Magnetic moments of NdCrSb3 (Pbcm)

The starting structure is Materials Project mp-1209908.

VASP relaxed the atoms and the lattice in PBE, with PBE PAW potentials (Cr_pv, Sb, Nd_3), a 520 eV cutoff, Gaussian smearing of 0.1 eV and 2×4×5 k-points along the computed cell's own vectors. The spins are collinear and spin–orbit coupling is left out, so no moment has an orbital part. An atom's moment is the part within a sphere round it, so the atoms' moments needn't add up to the cell's. In a test, such moments on V to Ni lay typically 0.2 to 0.4 μB from measured ordered moments. In a test, a search of spin orders like the one below ended with antiparallel spins for three in four known antiferromagnets, and with parallel ones for seven in eight ferromagnets.

Computing times, on virtual CPUs of a shared server
Method | k-points | Work | Runs | Total CPU time
PBE (VASP) | 2×4×5 | 1 cell of 20 atoms, relaxed | 5 | 5 h
A total includes any relaxation, mostly from another method's geometry, and further runs for band edges, spin states, other properties or references, whose cells and meshes can differ.

The 4f electrons of Nd are frozen in the core, as in Nd³⁺, so no computed moment includes theirs. By Hund's rules the free ion has 3.27 μB, from spin and orbit together, and a crystal's field can lower that. The PBE formation energy is against the pure elements, each relaxed by the same method, and has no fitted corrections. In a test on known compounds, such values lay typically 0.05 eV per atom from measured enthalpies, and over 0.18 in one case of ten. It doesn't show whether the crystal is stable against other compounds.

Property | Method and value
Net spin moment of the 20-atom cell, without the 4f electrons of Nd | PBE gives 9.43 μB
Formation energy | PBE gives −0.461 eV/atom
Volume | PBE gives 25.13 Å³ per atom

In PBE the state given has parallel spins, and no gap or one of under 0.1 eV. Its spins started with sizes of 3 μB on Cr. The crystal was first relaxed from a start with parallel spins, and two other patterns of signs were then tried at that geometry. The first state is the one given. The nearest other had antiparallel spins that cancel, and lay 78 meV per atom of Cr above it. An order that wasn't tried may lie lower. The relaxation kept the symmetry of the atoms and their starting spins. Any distortions of under 0.02 Å were then averaged out.

The crystal is orthorhombic (Pbcm). Its 20-atom cell in extended XYZ format, in Å:
20
Lattice="13.1174 0 0 0 6.2385 0 0 0 6.1408" pbc="T T T"
Cr 1.221 1.56 0
Cr 11.897 4.679 0
Cr 11.897 4.679 3.07
Cr 1.221 1.56 3.07
Sb 6.536 1.56 0
Sb 6.582 4.679 0
Sb 6.582 4.679 3.07
Sb 6.536 1.56 3.07
Sb 12.299 2.492 4.606
Sb 0.818 3.747 1.535
Sb 0.818 5.611 4.606
Sb 12.299 0.627 1.535
Sb 10.23 6.236 4.606
Sb 2.887 0.002 1.535
Sb 2.887 3.117 4.606
Sb 10.23 3.121 1.535
Nd 9.071 3.092 4.606
Nd 4.047 3.147 1.535
Nd 4.047 6.211 4.606
Nd 9.071 0.027 1.535

Spin moments in μB, without the 4f electrons of Nd, in the same order of atoms:
PBE: 2.56 2.56 2.56 2.56 0.00 0.00 0.00 0.00 −0.12 −0.12 −0.12 −0.12 −0.08 −0.08 −0.08 −0.08 −0.02 −0.02 −0.02 −0.02

The measured saturation moment per atom along a is 0.84 μB at 2 K (Chen et al., 2023; it includes the orbital moment).